Relaxed structures: KCu3S2

One point defect at a time was put into KCu3S2: Cu vacancy (10-fold site); S-on-Cu antisite (10-fold site). The perfect cell has 36 atoms. Its lattice was held, and the atoms relaxed.

A neutral Cu vacancy (10-fold site) in KCu3S2 (C2/m), 36-atom cell, relaxed in PBEsol (VASP):
35
Lattice="-3.1976 0 7.5038 -7.1852 -5.7425 -0.0052 7.1852 -5.7425 0.0052" pbc="T T T"
K 1.755 -7.657 0.274
K -5.402 -5.665 0.381
K 1.783 -3.906 0.386
S -0.469 -9.599 1.804
S -0.469 -5.715 1.804
S -0.429 -1.914 1.843
S -3.741 -7.657 2.23
S 3.335 -5.766 2.456
S -3.851 -3.805 2.451
Cu -2.527 -9.581 2.662
Cu -2.527 -5.733 2.662
Cu -2.495 -1.914 2.739
Cu -7.497 -5.724 3.067
Cu -0.312 -3.847 3.072
Cu 1.226 -9.133 3.21
Cu -5.731 -7.657 3.22
Cu 1.226 -6.181 3.21
Cu -4.606 -5.476 4.162
Cu 2.579 -4.095 4.167
Cu -3.045 -7.657 4.376
Cu 2.75 -7.657 4.514
Cu 4.549 -5.768 4.491
Cu -2.636 -3.803 4.485
Cu -0.735 -9.566 4.733
Cu -0.735 -5.748 4.733
Cu -0.582 -1.914 4.807
S 0.578 -7.657 5.033
S -6.578 -5.711 5.183
S 0.607 -3.86 5.188
S -2.782 -9.531 5.647
S -2.782 -5.782 5.647
S -2.629 -1.914 5.804
K -4.982 -7.657 7.168
K 2.197 -5.749 7.209
K -4.988 -3.822 7.204

A neutral S-on-Cu antisite (10-fold site) in KCu3S2 (C2/m), 36-atom cell, relaxed in PBEsol (VASP):
36
Lattice="-3.1976 0 7.5038 -7.1852 -5.7425 -0.0052 7.1852 -5.7425 0.0052" pbc="T T T"
K -5.329 -5.62 0.206
K 1.856 -3.951 0.211
K 1.322 -7.657 0.675
S -0.399 -1.914 1.619
S -0.543 -9.584 1.901
S -0.543 -5.729 1.901
S -3.832 -7.657 2.143
S 3.334 -5.813 2.291
S -3.851 -3.758 2.285
Cu -2.727 -9.611 2.481
Cu -2.727 -5.702 2.481
Cu -2.464 -1.914 2.515
Cu -7.625 -5.856 2.933
Cu -0.44 -3.715 2.938
Cu -5.807 -7.657 3.157
Cu 1.365 -5.639 3.31
Cu -5.82 -3.932 3.305
Cu 2.699 -7.657 4.127
Cu -0.907 -9.431 4.235
Cu -2.864 -7.657 4.24
Cu -0.907 -5.882 4.235
Cu -2.78 -3.858 4.346
Cu -4.534 -5.793 4.372
Cu 4.405 -5.713 4.351
Cu 2.651 -3.778 4.378
S 0.545 -7.657 4.701
Cu -0.672 -1.914 4.725
S -6.616 -5.703 5.026
S 0.569 -3.868 5.031
S -2.665 -9.51 5.611
S -2.665 -5.803 5.611
S -2.738 -1.914 5.617
S 0.536 -7.657 6.763
K -5.051 -7.657 7.107
K 2.426 -5.569 7.121
K -4.759 -4.002 7.116
